Relaxed structures: Li2PbSi

In Li2PbSi at 2 GPa, every Pb atom was replaced by In or Sn. Each began in the structure of Li2PbSi, and the atoms and the lattice relaxed at 2 GPa within its symmetry.

Li2InSi (P63/mmc), at 2 GPa, relaxed in PBEsol:
{"group": "P6_3/mmc", "cell": {"a": 4.425, "c": 8.782}, "sites": [["In", "2c", "1/3", "2/3", 0.25], ["Li", "4f", "1/3", "2/3", 0.5802], ["Si", "2b", 0, 0, 0.25]]}

Li2SnSi (P63/mmc), at 2 GPa, relaxed in PBEsol:
{"group": "P6_3/mmc", "cell": {"a": 4.65, "c": 8.27}, "sites": [["Li", "4f", "1/3", "2/3", 0.5845], ["Si", "2b", 0, 0, 0.25], ["Sn", "2c", "1/3", "2/3", 0.25]]}
